Relaxed structures: AgCu5I6

A uniaxial stress strained AgCu5I6 along [010]. Positive strain is tensile. Indices refer to the conventional cell of the ordered crystal (Pm). On the cubic axes of the simpler crystal in which Cu and Ag aren't told apart, [010] is of the type <110>. The atoms and the rest of the lattice relaxed, so that the only stress is the imposed one.

AgCu5I6 (Pm), relaxed in PBE (VASP):
{"group": "Pm", "cell": {"a": 7.56, "b": 4.343, "c": 10.718, "beta": 90.2}, "sites": [["Ag", "1a", 0.0021, 0, 0.2427], ["Cu", "1a", 0.336, 0, 0.5842], ["Cu", "1a", 0.6615, 0, 0.9185], ["Cu", "1b", 0.1735, 0.5, 0.9082], ["Cu", "1b", 0.4988, 0.5, 0.2488], ["Cu", "1b", 0.8301, 0.5, 0.594], ["I", "1a", 0.0017, 0, 0.9806], ["I", "1a", 0.3495, 0, 0.3381], ["I", "1a", 0.6634, 0, 0.6725], ["I", "1b", 0.1683, 0.5, 0.6618], ["I", "1b", 0.499, 0.5, 0.0023], ["I", "1b", 0.8162, 0.5, 0.3483]]}

AgCu5I6 (Pm), -0.75% uniaxial strain along [010], relaxed in PBE (VASP):
{"group": "Pm", "cell": {"a": 7.585, "b": 4.31, "c": 10.735, "beta": 90.48}, "sites": [["Ag", "1a", 0.0029, 0, 0.2422], ["Cu", "1a", 0.3363, 0, 0.584], ["Cu", "1a", 0.6618, 0, 0.9182], ["Cu", "1b", 0.1741, 0.5, 0.908], ["Cu", "1b", 0.4995, 0.5, 0.2486], ["Cu", "1b", 0.8306, 0.5, 0.5938], ["I", "1a", 0.0011, 0, 0.9808], ["I", "1a", 0.349, 0, 0.3385], ["I", "1a", 0.6628, 0, 0.6727], ["I", "1b", 0.1677, 0.5, 0.6621], ["I", "1b", 0.4986, 0.5, 0.0026], ["I", "1b", 0.8158, 0.5, 0.3486]]}

AgCu5I6 (Pm), +0.75% uniaxial strain along [010], relaxed in PBE (VASP):
{"group": "Pm", "cell": {"a": 7.534, "b": 4.376, "c": 10.7, "beta": 90.08}, "sites": [["Ag", "1a", 0.0012, 0, 0.7569], ["Cu", "1a", 0.3357, 0, 0.4157], ["Cu", "1a", 0.6612, 0, 0.0811], ["Cu", "1b", 0.1731, 0.5, 0.0917], ["Cu", "1b", 0.4981, 0.5, 0.751], ["Cu", "1b", 0.8295, 0.5, 0.4057], ["I", "1a", 0.0024, 0, 0.0195], ["I", "1a", 0.35, 0, 0.6622], ["I", "1a", 0.6639, 0, 0.3277], ["I", "1b", 0.1689, 0.5, 0.3385], ["I", "1b", 0.4995, 0.5, 0.998], ["I", "1b", 0.8165, 0.5, 0.6519]]}

AgCu5I6 (Pm), +1.5% uniaxial strain along [010], relaxed in PBE (VASP):
{"group": "Pm", "cell": {"a": 7.509, "b": 4.408, "c": 10.684, "beta": 90.37}, "sites": [["Ag", "1a", 0.0003, 0, 0.7564], ["Cu", "1a", 0.3354, 0, 0.4156], ["Cu", "1a", 0.661, 0, 0.0808], ["Cu", "1b", 0.1727, 0.5, 0.0915], ["Cu", "1b", 0.4975, 0.5, 0.7509], ["Cu", "1b", 0.829, 0.5, 0.4054], ["I", "1a", 0.0031, 0, 0.0197], ["I", "1a", 0.3504, 0, 0.6626], ["I", "1a", 0.6644, 0, 0.3279], ["I", "1b", 0.1694, 0.5, 0.3388], ["I", "1b", 0.5, 0.5, 0.9982], ["I", "1b", 0.8168, 0.5, 0.6521]]}

AgCu5I6 (Pm), +1.5% uniaxial strain along [010], other dimensions held, relaxed in PBE (VASP):
{"group": "Pm", "cell": {"a": 7.56, "b": 4.408, "c": 10.718, "beta": 90.21}, "sites": [["Ag", "1a", 0.9999, 0, 0.2439], ["Cu", "1a", 0.3351, 0, 0.5843], ["Cu", "1a", 0.6614, 0, 0.9189], ["Cu", "1b", 0.1728, 0.5, 0.9085], ["Cu", "1b", 0.4975, 0.5, 0.2493], ["Cu", "1b", 0.8291, 0.5, 0.5944], ["I", "1a", 0.0034, 0, 0.9805], ["I", "1a", 0.3503, 0, 0.3374], ["I", "1a", 0.6644, 0, 0.672], ["I", "1b", 0.1693, 0.5, 0.6613], ["I", "1b", 0.5004, 0.5, 0.0017], ["I", "1b", 0.8166, 0.5, 0.3478]]}
